Relaxed structures from a DFT study of P on N's site in AlN (P63mc)

They can include metastable forms and reference structures, such as a clean host or a free molecule. Learned potentials proposed many of the starting structures, and made any amorphous part.

A periodic cell (Al78N77P), relaxed in r2SCAN:
156
Lattice="10.8748 2.6908 4.9791 6.2141 5.3816 -9.9581 -1.5535 8.0724 9.9581" pbc="T T T"
Al 8 6.152 -7.353
N 10.883 6.278 -5.554
N 4.6 6.253 -5.49
N 7.814 6.254 -5.486
Al 6.205 7.183 -5.026
Al 12.431 7.18 -4.97
Al 4.647 4.463 -4.937
Al 9.343 7.187 -4.938
N 15.481 7.113 -3.071
N 6.202 7.185 -3.1
N 12.41 7.174 -3.065
N 7.762 9.875 -3.054
N 10.836 9.877 -3.08
N 13.891 9.861 -3.075
N 4.653 4.478 -3.05
N 7.754 4.484 -3.048
N 9.32 7.187 -3.048
Al 3.098 3.587 -2.478
Al 6.203 3.584 -2.471
Al 13.945 6.237 -2.483
Al 4.658 6.285 -2.493
Al 7.748 6.29 -2.501
Al 10.861 6.279 -2.471
Al 6.202 8.972 -2.492
Al 9.304 8.98 -2.472
Al 12.361 8.974 -2.483
Al 15.296 8.841 -2.379
N 1.597 0.876 -0.674
N 3.091 3.585 -0.576
N 6.201 3.586 -0.58
N 4.655 6.281 -0.588
N 7.752 6.288 -0.601
N 10.868 6.279 -0.573
N 13.97 6.274 -0.589
N 6.206 8.976 -0.587
N 9.314 8.976 -0.582
N 12.407 8.976 -0.585
N 4.661 11.68 -0.575
N 7.77 11.662 -0.582
N 10.871 11.661 -0.585
N 13.978 11.663 -0.575
Al 3.106 1.787 0.006
Al 4.648 4.487 0.007
Al 7.747 4.498 -0.012
Al 10.868 4.487 0.01
Al 3.108 7.186 0.002
Al 6.205 7.183 0.001
Al 9.302 7.182 -0.013
Al 12.427 7.183 -0.003
Al 4.66 9.881 0.01
Al 7.761 9.868 0.004
Al 10.86 9.871 0.013
Al 13.948 9.878 0.042
Al 6.223 12.569 0.009
Al 9.321 12.561 0.007
Al 12.421 12.56 0.006
P -0.004 1.798 1.885
N 3.192 1.787 1.911
N 4.652 4.492 1.906
N 7.746 4.499 1.878
N 10.874 4.485 1.92
N 1.582 4.568 1.907
N 3.126 7.205 1.899
N 6.212 7.179 1.902
N 9.306 7.18 1.878
N 12.441 7.191 1.885
N 7.774 9.844 1.902
N 4.666 9.881 1.908
N 10.871 9.864 1.91
N 13.969 9.88 1.93
N 6.265 12.498 1.912
N 9.333 12.553 1.911
N 12.425 12.557 1.907
N 15.517 12.57 1.93
Al 9.28 3.574 2.43
Al 10.873 6.318 2.43
Al 3.097 3.59 2.497
Al 6.206 3.594 2.489
Al 1.58 6.339 2.493
Al 4.66 6.285 2.493
Al 7.763 6.282 2.487
Al 3.115 8.987 2.489
Al 6.212 8.971 2.495
Al 9.321 8.96 2.493
Al 12.425 8.975 2.505
Al 7.8 11.616 2.501
Al 4.661 11.676 2.5
Al 10.88 11.655 2.501
Al 13.973 11.669 2.514
Al 9.381 14.348 2.503
Al 12.44 14.348 2.498
N 9.27 3.566 4.303
N 10.871 6.334 4.302
N 3.095 3.589 4.402
N 6.2 3.589 4.389
N 1.56 6.297 4.392
N 4.658 6.285 4.393
N 7.769 6.277 4.393
N 3.109 8.979 4.387
N 6.213 8.97 4.396
N 9.317 8.974 4.392
N 12.426 8.981 4.399
N 4.657 11.669 4.406
N 7.772 11.655 4.401
N 10.872 11.661 4.399
N 13.979 11.674 4.407
N 12.424 14.348 4.396
N -0.007 3.656 4.466
Al 10.871 4.488 4.649
Al 1.566 4.511 5.017
Al 4.651 4.491 4.979
Al 7.761 4.479 4.978
Al 3.111 7.19 4.986
Al 6.214 7.175 4.986
Al 9.324 7.178 4.978
Al 12.415 7.185 4.984
Al 1.556 9.867 4.974
Al 4.661 9.87 4.984
Al 7.765 9.864 4.988
Al 10.87 9.868 4.986
Al 6.217 12.536 5.022
Al 9.321 12.557 4.991
Al 12.422 12.557 4.99
Al 13.973 15.258 4.984
N 0 7.159 6.863
N 3.101 7.184 6.884
N 6.208 7.178 6.884
N 9.279 7.253 6.881
N 1.565 9.876 6.863
N 4.657 9.871 6.882
N 7.744 9.895 6.886
N 10.866 9.878 6.89
N 12.41 12.535 6.888
N 9.308 12.562 6.893
Al 0.032 8.95 7.413
Al 1.554 6.283 7.481
Al 4.653 6.286 7.472
Al 7.765 6.279 7.477
Al 3.108 8.975 7.473
Al 6.205 8.971 7.469
Al 9.288 9.02 7.473
Al 7.752 11.674 7.486
Al 10.858 11.662 7.48
Al 10.869 6.554 7.578
N 3.113 8.971 9.371
N 6.211 8.969 9.366
N 9.311 8.983 9.368
N 7.759 11.667 9.385
N 10.867 11.663 9.381
Al 9.296 7.2 10
Al 4.662 9.867 9.965
Al 7.758 9.867 9.956
Al 10.871 9.862 9.954
N 7.769 9.854 11.844
N 4.692 9.872 11.862
Al 9.32 8.98 12.461

A periodic cell (Al78N77P, charge +2, atomic moments summing to 1.2 μB), relaxed in r2SCAN:
156
Lattice="10.8748 2.6908 4.9791 6.2141 5.3816 -9.9581 -1.5535 8.0724 9.9581" pbc="T T T"
Al 8.051 6.115 -7.37
N 10.883 6.276 -5.554
N 4.635 6.278 -5.529
N 7.795 6.266 -5.525
Al 6.219 7.176 -4.975
Al 12.43 7.178 -4.964
Al 4.666 4.464 -4.944
Al 9.349 7.186 -4.938
N 4.658 4.488 -3.061
N 6.213 7.179 -3.083
N 12.418 7.177 -3.057
N 15.517 7.162 -3.075
N 7.759 9.862 -3.065
N 10.834 9.876 -3.079
N 13.888 9.881 -3.081
N 7.76 4.49 -3.049
N 9.327 7.175 -3.05
Al 3.11 3.589 -2.478
Al 6.208 3.586 -2.471
Al 13.949 6.241 -2.482
Al 4.663 6.283 -2.476
Al 7.762 6.286 -2.477
Al 10.87 6.27 -2.456
Al 6.206 8.969 -2.475
Al 9.305 8.971 -2.471
Al 12.349 8.975 -2.48
Al 15.225 8.851 -2.373
N 1.61 0.864 -0.659
N 3.097 3.582 -0.578
N 6.204 3.585 -0.577
N 4.658 6.279 -0.581
N 7.758 6.287 -0.583
N 13.988 6.285 -0.591
N 6.21 8.972 -0.579
N 9.322 8.972 -0.58
N 12.422 8.978 -0.585
N 4.663 11.675 -0.576
N 7.779 11.653 -0.584
N 10.877 11.659 -0.585
N 13.977 11.665 -0.581
N 10.877 6.274 -0.543
Al 3.133 1.789 -0.002
Al 4.654 4.487 0.009
Al 7.745 4.498 -0.005
Al 10.876 4.485 0.041
Al 3.111 7.183 0.004
Al 6.205 7.181 0.012
Al 9.306 7.185 -0.005
Al 12.44 7.189 -0.001
Al 4.663 9.873 0.012
Al 7.767 9.86 0.008
Al 10.867 9.872 0.016
Al 13.949 9.892 0.044
Al 6.233 12.539 0.001
Al 9.329 12.553 0.01
Al 12.418 12.562 0.01
P 0.035 1.78 1.762
N 3.193 1.784 1.901
N 1.555 4.508 1.902
N 4.646 4.485 1.908
N 7.74 4.5 1.893
N 3.118 7.186 1.901
N 6.206 7.18 1.908
N 9.301 7.186 1.892
N 12.448 7.193 1.895
N 7.774 9.841 1.905
N 4.661 9.878 1.91
N 10.877 9.862 1.914
N 13.983 9.876 1.924
N 6.267 12.49 1.903
N 9.335 12.55 1.915
N 12.43 12.554 1.91
N 15.529 12.563 1.924
N 10.878 4.484 2.025
Al 9.246 3.554 2.415
Al 10.873 6.361 2.415
Al 3.11 3.577 2.504
Al 6.198 3.59 2.495
Al 1.574 6.327 2.496
Al 4.662 6.279 2.497
Al 7.753 6.289 2.494
Al 3.117 8.975 2.495
Al 6.211 8.969 2.499
Al 9.323 8.971 2.499
Al 12.433 8.982 2.506
Al 7.812 11.606 2.505
Al 4.676 11.662 2.506
Al 10.886 11.653 2.505
Al 13.979 11.667 2.516
Al 9.394 14.34 2.504
Al 12.438 14.339 2.501
N 9.272 3.569 4.335
Al 10.884 4.481 4.328
N 10.869 6.331 4.334
N -0.012 3.614 4.428
N 3.098 3.582 4.397
N 6.2 3.586 4.394
N 1.56 6.276 4.387
N 4.659 6.279 4.394
N 7.766 6.28 4.396
N 3.112 8.97 4.39
N 6.215 8.975 4.398
N 9.318 8.979 4.398
N 12.428 8.975 4.404
N 4.664 11.669 4.401
N 7.773 11.662 4.403
N 10.873 11.66 4.405
N 13.982 11.669 4.409
N 12.427 14.35 4.403
Al 1.574 4.495 5.012
Al 4.65 4.491 4.982
Al 7.74 4.494 4.974
Al 3.113 7.18 4.987
Al 6.206 7.182 4.984
Al 9.301 7.193 4.976
Al 12.433 7.186 4.973
Al 1.57 9.871 4.971
Al 4.662 9.866 4.985
Al 7.763 9.871 4.993
Al 10.871 9.871 4.99
Al 6.22 12.533 5.021
Al 9.325 12.556 5.002
Al 12.424 12.554 4.99
Al 13.978 15.241 4.974
N 0.008 7.148 6.865
N 3.099 7.181 6.883
N 6.197 7.188 6.882
N 9.259 7.253 6.877
N 1.58 9.879 6.863
N 4.659 9.875 6.881
N 7.742 9.905 6.893
N 10.869 9.872 6.898
N 12.422 12.541 6.892
N 9.318 12.558 6.906
Al 0.081 8.925 7.392
Al 1.563 6.269 7.481
Al 4.649 6.286 7.475
Al 7.736 6.299 7.481
Al 3.123 8.97 7.474
Al 6.203 8.979 7.474
Al 9.28 9.037 7.477
Al 7.759 11.683 7.503
Al 10.866 11.663 7.495
Al 10.819 6.608 7.583
N 3.119 8.963 9.371
N 6.214 8.969 9.37
N 9.316 8.971 9.371
N 7.769 11.67 9.417
N 10.871 11.662 9.409
Al 9.286 7.191 10.001
Al 4.667 9.864 9.964
Al 7.759 9.858 9.958
Al 10.878 9.851 9.953
N 7.772 9.848 11.854
N 4.694 9.872 11.865
Al 9.326 8.971 12.461

A periodic cell (Al78N77P, charge +4), relaxed in r2SCAN:
156
Lattice="10.8748 2.6908 4.9791 6.2141 5.3816 -9.9581 -1.5535 8.0724 9.9581" pbc="T T T"
Al 7.942 6.098 -7.449
N 7.724 6.259 -5.6
N 10.859 6.273 -5.552
N 4.573 6.288 -5.391
Al 9.305 7.172 -4.97
Al 12.4 7.191 -4.971
Al 4.667 4.462 -4.897
Al 6.189 7.161 -4.948
P 16.55 8.948 -3.587
N 6.203 7.17 -3.07
N 9.301 7.166 -3.073
N 12.412 7.199 -3.059
N 15.687 7.355 -3.077
N 7.726 9.846 -3.086
N 10.768 9.882 -3.093
N 4.658 4.485 -3.035
N 7.774 4.481 -3.019
N 13.741 9.925 -3.03
Al 3.11 3.59 -2.472
Al 6.2 3.579 -2.465
Al 4.649 6.282 -2.453
Al 7.748 6.287 -2.47
Al 10.847 6.285 -2.472
Al 13.908 6.259 -2.474
Al 6.195 8.957 -2.462
Al 9.261 8.965 -2.482
Al 12.243 8.994 -2.46
Al 14.957 8.957 -2.125
N 1.624 0.85 -0.722
N 3.088 3.575 -0.582
N 6.187 3.577 -0.577
N 4.654 6.275 -0.564
N 7.752 6.298 -0.585
N 10.879 6.298 -0.555
N 14 6.31 -0.613
N 6.206 8.97 -0.571
N 9.309 8.969 -0.59
N 12.408 8.989 -0.571
N 7.775 11.64 -0.6
N 4.673 11.662 -0.596
N 10.862 11.654 -0.582
N 13.954 11.667 -0.552
Al 3.111 1.782 -0.029
Al 4.635 4.481 0.014
Al 7.668 4.537 -0.029
Al 10.958 4.53 -0.028
Al 3.101 7.177 0.007
Al 6.194 7.186 0.022
Al 9.292 7.198 -0.002
Al 12.442 7.21 0.004
Al 4.667 9.859 0.018
Al 7.761 9.858 0.016
Al 10.837 9.877 0.03
Al 6.246 12.535 -0.018
Al 9.314 12.548 0.007
Al 12.388 12.556 0.031
Al 13.892 9.923 0.147
Al 9.28 3.566 1.816
N 3.087 1.768 1.878
N 1.519 4.448 1.889
N 4.635 4.469 1.914
N 7.732 4.502 1.89
N 3.103 7.174 1.899
N 6.201 7.171 1.918
N 9.289 7.189 1.89
N 12.459 7.207 1.887
N 7.77 9.837 1.915
N 4.658 9.874 1.914
N 10.864 9.861 1.93
N 6.288 12.448 1.896
N 9.328 12.548 1.914
N 15.524 12.545 1.919
N 12.416 12.561 1.932
N 10.895 4.489 2.045
N 13.958 9.889 1.992
Al 10.874 6.427 2.405
Al 3.091 3.563 2.492
Al 6.192 3.586 2.505
Al 1.569 6.286 2.481
Al 4.65 6.271 2.496
Al 7.747 6.288 2.504
Al 3.121 8.96 2.492
Al 6.215 8.957 2.509
Al 9.308 8.973 2.516
Al 12.417 8.988 2.539
Al 7.829 11.596 2.523
Al 10.871 11.656 2.519
Al 13.969 11.682 2.543
Al 9.334 14.333 2.498
Al 12.403 14.346 2.497
Al 4.747 11.615 2.554
Al 10.946 4.497 4.058
N 10.87 6.306 4.317
N -0.025 3.557 4.387
N 3.088 3.565 4.379
N 6.222 3.592 4.401
N 1.558 6.248 4.369
N 4.654 6.271 4.391
N 7.762 6.268 4.399
N 3.121 8.961 4.379
N 6.217 8.971 4.408
N 9.31 8.963 4.421
N 12.412 8.962 4.426
N 4.657 11.665 4.425
N 7.769 11.655 4.426
N 10.865 11.666 4.426
N 13.975 11.679 4.429
N 12.42 14.374 4.416
N 9.472 3.658 4.842
Al 13.993 15.176 4.901
Al 1.559 4.47 4.993
Al 4.63 4.487 4.972
Al 3.104 7.167 4.975
Al 6.193 7.178 4.986
Al 9.306 7.164 4.964
Al 12.42 7.164 4.966
Al 1.602 9.875 4.953
Al 4.664 9.851 4.997
Al 7.758 9.863 5.016
Al 10.864 9.867 4.998
Al 6.218 12.533 5.032
Al 9.313 12.553 5.019
Al 12.419 12.553 4.99
Al 7.701 4.531 5.057
N 0.006 7.127 6.83
N 1.598 9.893 6.834
N 3.08 7.184 6.871
N 6.172 7.197 6.884
N 9.27 7.157 6.871
N 4.656 9.877 6.887
N 7.75 9.885 6.938
N 10.871 9.862 6.903
N 9.315 12.555 6.947
N 12.441 12.585 6.892
Al 0.152 8.882 7.348
Al 1.562 6.247 7.464
Al 4.62 6.289 7.474
Al 7.682 6.319 7.516
Al 3.125 8.967 7.471
Al 6.182 8.973 7.479
Al 9.301 8.986 7.46
Al 7.765 11.665 7.534
Al 10.884 11.655 7.48
Al 10.825 6.525 7.564
N 9.33 8.933 9.353
N 3.106 8.961 9.371
N 6.189 8.959 9.377
N 10.901 11.657 9.395
N 7.78 11.663 9.591
Al 7.763 9.755 9.924
Al 10.889 9.827 9.925
Al 9.291 7.157 9.999
Al 4.642 9.86 9.973
N 7.769 9.824 11.857
N 4.653 9.87 11.876
Al 9.342 8.948 12.441

A periodic cell (Al78N77P, charge -1, atomic moments summing to 0.4 μB), relaxed in r2SCAN:
156
Lattice="10.8748 2.6908 4.9791 6.2141 5.3816 -9.9581 -1.5535 8.0724 9.9581" pbc="T T T"
Al 7.97 6.176 -7.368
N 10.89 6.279 -5.555
N 4.608 6.248 -5.493
N 7.826 6.247 -5.489
Al 6.215 7.175 -5.025
Al 12.437 7.179 -4.97
Al 4.657 4.463 -4.945
Al 9.347 7.189 -4.944
N 4.666 4.475 -3.057
N 7.771 4.473 -3.05
N 15.499 7.134 -3.071
N 6.208 7.167 -3.089
N 9.323 7.19 -3.053
N 12.415 7.175 -3.068
N 10.846 9.875 -3.082
N 13.896 9.851 -3.078
N 7.772 9.878 -3.041
Al 3.11 3.582 -2.489
Al 6.217 3.579 -2.473
Al 4.659 6.28 -2.489
Al 7.759 6.281 -2.501
Al 10.865 6.284 -2.474
Al 13.96 6.254 -2.482
Al 6.208 8.966 -2.504
Al 9.312 8.98 -2.473
Al 12.372 8.97 -2.483
Al 15.342 8.872 -2.392
N 1.594 0.881 -0.661
N 3.11 3.575 -0.6
N 6.208 3.587 -0.581
N 4.65 6.28 -0.584
N 7.754 6.289 -0.6
N 10.874 6.28 -0.578
N 13.979 6.272 -0.587
N 6.206 8.973 -0.593
N 9.318 8.976 -0.583
N 12.416 8.977 -0.585
N 4.663 11.678 -0.571
N 7.772 11.665 -0.58
N 10.879 11.661 -0.581
N 13.988 11.663 -0.583
Al 3.111 1.789 0.007
Al 4.651 4.485 0.007
Al 7.755 4.498 -0.013
Al 10.877 4.483 0.001
Al 3.094 7.172 0.028
Al 6.201 7.182 0
Al 9.308 7.181 -0.018
Al 12.434 7.183 -0.01
Al 4.661 9.877 0.01
Al 7.76 9.867 -0.004
Al 10.867 9.869 0.005
Al 13.961 9.88 0.034
Al 6.223 12.571 0.009
Al 9.325 12.558 0.005
N 1.662 4.54 1.846
N 3.202 1.774 1.907
P 0.007 1.919 1.934
N 4.675 4.483 1.905
N 7.757 4.495 1.877
N 10.879 4.486 1.905
N 3.089 7.186 1.924
N 6.201 7.183 1.899
N 9.304 7.179 1.869
N 12.447 7.186 1.877
N 7.775 9.848 1.893
N 4.664 9.877 1.911
N 10.877 9.866 1.897
N 13.975 9.879 1.923
N 6.262 12.509 1.912
N 9.335 12.549 1.906
N 12.434 12.561 1.902
N 15.517 12.569 1.944
Al 9.295 3.584 2.443
Al 10.874 6.313 2.425
Al 3.113 3.581 2.486
Al 6.219 3.592 2.491
Al 1.485 6.28 2.528
Al 4.642 6.28 2.492
Al 7.755 6.282 2.477
Al 3.109 8.971 2.494
Al 6.215 8.972 2.496
Al 9.325 8.962 2.482
Al 12.429 8.972 2.494
Al 7.799 11.62 2.502
Al 4.665 11.675 2.498
Al 10.887 11.659 2.487
Al 13.977 11.665 2.519
Al 9.384 14.342 2.503
Al 12.445 14.35 2.502
N 9.288 3.576 4.319
N 10.877 6.333 4.288
N 3.101 3.59 4.397
N 6.209 3.586 4.391
N 1.588 6.31 4.445
N 4.669 6.284 4.395
N 7.765 6.269 4.369
N 3.125 8.983 4.395
N 6.229 8.971 4.399
N 9.328 8.975 4.369
N 12.428 8.979 4.378
N 7.783 11.647 4.403
N 4.668 11.668 4.402
N 10.879 11.679 4.375
N 13.981 11.663 4.413
N 12.434 14.353 4.399
N -0.002 3.631 4.529
Al 10.879 4.503 4.707
Al 1.565 4.513 5.025
Al 4.655 4.49 4.974
Al 7.767 4.483 4.979
Al 3.13 7.194 4.997
Al 6.226 7.172 4.984
Al 9.32 7.175 4.96
Al 12.431 7.177 4.966
Al 1.562 9.861 4.97
Al 4.677 9.871 4.985
Al 7.792 9.854 5.007
Al 10.876 9.883 4.961
Al 6.232 12.533 5.019
Al 9.329 12.557 4.99
Al 12.428 12.56 4.989
Al 13.981 15.265 4.986
N 9.217 7.229 6.82
N 10.875 9.955 6.83
N 0.004 7.167 6.878
N 3.116 7.189 6.898
N 6.203 7.173 6.884
N 1.574 9.869 6.86
N 4.676 9.866 6.884
N 7.793 9.872 6.903
N 9.312 12.577 6.89
N 12.426 12.559 6.885
Al 0.031 8.959 7.422
Al 1.56 6.289 7.48
Al 4.66 6.284 7.477
Al 7.766 6.273 7.464
Al 3.122 8.977 7.478
Al 6.238 8.968 7.47
Al 9.399 8.966 7.506
Al 7.775 11.654 7.484
Al 10.87 11.685 7.468
Al 10.876 6.739 7.628
N 3.117 8.969 9.374
N 6.212 8.971 9.37
N 9.295 8.998 9.42
N 7.762 11.674 9.383
N 10.875 11.661 9.373
Al 6.221 7.179 9.959
Al 9.307 7.204 10.008
Al 4.665 9.867 9.963
Al 7.753 9.878 9.966
Al 10.878 9.856 9.962
N 4.696 9.868 11.861
N 7.768 9.864 11.859
Al 9.322 8.982 12.462

A periodic cell (Al78N77P, charge +1, atomic moments summing to 0.6 μB), relaxed in r2SCAN:
156
Lattice="10.8748 2.6908 4.9791 6.2141 5.3816 -9.9581 -1.5535 8.0724 9.9581" pbc="T T T"
Al 8.038 6.128 -7.378
N 10.881 6.275 -5.555
N 4.621 6.263 -5.528
N 7.8 6.261 -5.52
Al 6.211 7.179 -5.001
Al 12.428 7.175 -4.968
Al 4.655 4.462 -4.948
Al 9.345 7.186 -4.944
N 4.657 4.484 -3.061
N 7.757 4.489 -3.053
N 15.484 7.102 -3.077
N 6.205 7.183 -3.097
N 9.317 7.181 -3.054
N 12.411 7.17 -3.061
N 7.758 9.868 -3.067
N 10.834 9.875 -3.082
N 13.884 9.863 -3.081
Al 3.106 3.591 -2.48
Al 6.207 3.585 -2.475
Al 13.942 6.228 -2.481
Al 4.66 6.283 -2.487
Al 7.752 6.288 -2.49
Al 10.86 6.275 -2.466
Al 6.205 8.971 -2.486
Al 9.303 8.976 -2.476
Al 12.352 8.97 -2.482
Al 15.262 8.818 -2.41
N 1.595 0.877 -0.642
N 3.098 3.586 -0.579
N 6.205 3.588 -0.582
N 4.658 6.281 -0.588
N 7.755 6.285 -0.592
N 10.869 6.275 -0.56
N 13.974 6.274 -0.585
N 6.209 8.973 -0.587
N 9.316 8.971 -0.585
N 12.412 8.973 -0.585
N 4.664 11.673 -0.578
N 7.774 11.658 -0.588
N 10.873 11.658 -0.586
N 13.978 11.663 -0.583
Al 3.129 1.794 0.007
Al 1.561 4.506 0.002
Al 4.656 4.49 0.007
Al 7.749 4.495 -0.007
Al 10.869 4.487 0.029
Al 3.112 7.187 0.004
Al 6.206 7.182 0.007
Al 9.304 7.183 -0.008
Al 12.43 7.183 -0.001
Al 4.662 9.872 0.011
Al 7.764 9.864 0.003
Al 10.861 9.87 0.011
Al 13.951 9.881 0.03
Al 6.227 12.545 0.008
Al 9.325 12.556 0.004
Al 12.42 12.559 0.004
P 0 1.795 1.888
N 3.203 1.789 1.904
N 4.655 4.491 1.904
N 7.745 4.495 1.889
N 1.591 4.573 1.899
N 3.131 7.207 1.899
N 6.213 7.178 1.906
N 9.306 7.182 1.888
N 12.443 7.193 1.893
N 7.777 9.84 1.9
N 4.668 9.876 1.907
N 10.875 9.864 1.907
N 13.979 9.877 1.917
N 6.268 12.487 1.904
N 9.335 12.551 1.908
N 12.428 12.553 1.905
N 15.526 12.564 1.918
N 10.875 4.485 1.979
Al 9.263 3.56 2.427
Al 10.874 6.341 2.426
Al 3.107 3.593 2.497
Al 6.201 3.589 2.491
Al 1.586 6.348 2.494
Al 4.662 6.285 2.494
Al 7.76 6.283 2.491
Al 3.118 8.986 2.493
Al 6.215 8.969 2.497
Al 9.324 8.968 2.495
Al 12.43 8.983 2.501
Al 7.808 11.607 2.5
Al 4.665 11.663 2.502
Al 10.883 11.654 2.501
Al 13.978 11.667 2.507
Al 9.393 14.344 2.503
Al 12.437 14.339 2.498
N 9.273 3.563 4.331
N 10.873 6.333 4.33
N -0.006 3.63 4.426
N 3.098 3.586 4.396
N 6.199 3.584 4.391
N 1.557 6.291 4.392
N 4.658 6.284 4.394
N 7.768 6.277 4.395
N 3.11 8.977 4.391
N 6.215 8.971 4.397
N 9.318 8.978 4.393
N 12.429 8.984 4.395
N 4.66 11.667 4.402
N 7.773 11.659 4.399
N 10.873 11.661 4.398
N 13.982 11.671 4.401
N 12.423 14.344 4.397
Al 10.869 4.488 4.487
Al 1.57 4.504 5.005
Al 4.651 4.492 4.979
Al 7.743 4.486 4.978
Al 3.111 7.187 4.986
Al 6.209 7.178 4.986
Al 9.307 7.192 4.978
Al 1.562 9.866 4.979
Al 4.663 9.867 4.985
Al 7.763 9.869 4.989
Al 10.872 9.873 4.987
Al 6.218 12.533 5.016
Al 9.323 12.554 4.996
Al 12.423 12.551 4.991
Al 13.973 15.233 4.984
N 0.004 7.157 6.871
N 3.103 7.182 6.882
N 6.207 7.179 6.883
N 9.274 7.257 6.876
N 1.57 9.875 6.874
N 4.66 9.872 6.882
N 7.743 9.898 6.888
N 10.867 9.876 6.893
N 12.411 12.531 6.891
N 9.312 12.56 6.899
Al 0.054 8.938 7.41
Al 1.561 6.275 7.476
Al 4.653 6.284 7.472
Al 7.758 6.283 7.476
Al 10.871 6.592 7.546
Al 3.119 8.97 7.472
Al 6.207 8.972 7.47
Al 9.286 9.029 7.474
Al 7.755 11.677 7.491
Al 10.86 11.661 7.488
N 3.117 8.968 9.369
N 6.213 8.968 9.368
N 9.315 8.977 9.371
N 7.765 11.667 9.399
N 10.866 11.666 9.397
Al 9.294 7.192 9.988
Al 4.667 9.868 9.962
Al 7.759 9.861 9.958
Al 10.873 9.861 9.957
N 7.77 9.849 11.851
N 4.697 9.871 11.859
Al 9.324 8.971 12.458

A periodic cell (Al78N77P, charge +3, atomic moments summing to 0.6 μB), relaxed in r2SCAN:
156
Lattice="10.8748 2.6908 4.9791 6.2141 5.3816 -9.9581 -1.5535 8.0724 9.9581" pbc="T T T"
Al 8.14 6.069 -7.222
N 4.692 6.287 -5.594
N 10.906 6.256 -5.498
N 7.832 6.243 -5.431
Al 6.248 7.162 -4.959
Al 4.69 4.49 -4.946
Al 9.379 7.184 -4.89
Al 12.45 7.177 -4.95
N 4.664 4.491 -3.061
N 15.56 7.143 -3.096
N 6.221 7.18 -3.075
N 7.762 9.876 -3.056
N 10.868 9.879 -3.067
N 13.97 9.864 -3.104
N 7.769 4.467 -3.01
N 9.342 7.185 -3.012
N 12.443 7.18 -3.047
Al 3.117 3.597 -2.469
Al 6.202 3.572 -2.462
Al 4.675 6.283 -2.467
Al 7.769 6.281 -2.478
Al 13.982 6.259 -2.491
Al 15.354 8.853 -2.455
Al 6.22 8.966 -2.461
Al 9.322 8.992 -2.464
Al 12.4 8.983 -2.485
Al 10.889 6.291 -2.449
N 3.088 3.565 -0.57
N 6.181 3.57 -0.574
N 4.663 6.274 -0.576
N 7.755 6.287 -0.589
N 14.012 6.309 -0.601
N 6.217 8.98 -0.569
N 9.318 9.008 -0.578
N 12.442 8.992 -0.593
N 4.681 11.684 -0.57
N 7.736 11.709 -0.553
N 10.862 11.67 -0.573
N 13.984 11.655 -0.593
N 10.877 6.306 -0.534
N 1.29 1.05 0.018
Al 4.648 4.488 0.021
Al 7.713 4.497 -0.022
Al 10.786 4.535 -0.023
Al 3.121 7.18 0.012
Al 6.207 7.184 0.016
Al 9.284 7.219 -0.022
Al 12.462 7.211 -0.014
Al 4.668 9.869 0.024
Al 7.762 9.883 0.025
Al 10.879 9.88 0.017
Al 13.988 9.881 0.018
Al 12.422 12.544 0.015
Al 9.318 12.558 0.047
Al 3.13 1.833 0.135
Al 6.195 12.521 0.137
P 0.355 1.591 1.456
N 1.587 4.486 1.882
N 4.65 4.485 1.917
N 7.715 4.501 1.863
N 3.122 7.177 1.907
N 6.206 7.18 1.91
N 9.287 7.204 1.864
N 12.478 7.211 1.873
N 7.784 9.841 1.92
N 4.671 9.868 1.92
N 10.889 9.858 1.918
N 14.008 9.873 1.907
N 12.441 12.532 1.916
N 15.549 12.551 1.913
N 3.249 1.782 2.01
N 10.848 4.499 2.047
N 6.294 12.45 2.012
N 9.348 12.541 1.951
Al 9.171 3.499 2.365
Al 10.881 6.448 2.366
Al 3.136 3.583 2.549
Al 6.192 3.583 2.498
Al 1.59 6.296 2.49
Al 4.668 6.278 2.503
Al 7.753 6.287 2.475
Al 3.134 8.958 2.499
Al 6.222 8.963 2.51
Al 9.331 8.975 2.508
Al 12.455 8.997 2.502
Al 10.901 11.641 2.529
Al 13.997 11.658 2.515
Al 12.446 14.31 2.508
Al 4.688 11.632 2.553
Al 7.846 11.579 2.567
Al 9.438 14.323 2.564
Al 10.768 4.544 4.07
N 9.234 3.551 4.254
N 10.863 6.368 4.255
N 0.013 3.568 4.37
N 3.113 3.577 4.434
N 6.201 3.58 4.398
N 1.574 6.252 4.383
N 4.663 6.277 4.401
N 7.771 6.275 4.377
N 3.131 8.955 4.393
N 6.226 8.967 4.41
N 9.329 8.978 4.414
N 12.438 8.98 4.405
N 4.673 11.652 4.439
N 10.888 11.653 4.435
N 13.992 11.668 4.415
N 12.439 14.333 4.414
N 7.799 11.649 4.462
Al 7.75 4.487 4.947
Al 9.311 7.181 4.949
Al 1.657 9.924 4.946
Al 1.577 4.471 5.016
Al 4.665 4.493 4.999
Al 3.12 7.166 5
Al 6.216 7.171 4.984
Al 12.424 7.185 4.951
Al 4.678 9.847 5.011
Al 7.774 9.851 5.016
Al 10.884 9.867 5.009
Al 12.436 12.543 5.016
Al 13.984 15.245 4.952
Al 6.235 12.506 5.071
Al 9.349 12.54 5.055
N 0 7.139 6.859
N 3.093 7.18 6.899
N 6.215 7.166 6.883
N 9.315 7.178 6.855
N 1.581 9.892 6.862
N 4.646 9.854 6.907
N 7.755 9.862 6.915
N 10.88 9.866 6.939
N 12.423 12.534 6.941
N 9.336 12.548 6.98
Al 1.556 6.284 7.506
Al 4.655 6.287 7.486
Al 7.759 6.277 7.469
Al 10.885 6.496 7.509
Al 3.099 8.961 7.505
Al 6.198 8.953 7.482
Al 9.3 8.974 7.465
Al 7.76 11.645 7.511
Al 10.88 11.649 7.545
N 9.311 8.931 9.355
N 3.048 8.97 9.406
N 6.19 8.951 9.375
N 7.744 11.645 9.426
N 10.865 11.666 9.593
Al 10.875 9.749 9.922
Al 7.75 9.817 9.944
Al 9.307 7.148 9.981
Al 4.648 9.855 9.978
Al 10.905 11.643 11.745
N 7.778 9.807 11.832
N 4.711 9.859 11.878
Al 9.332 8.955 12.467
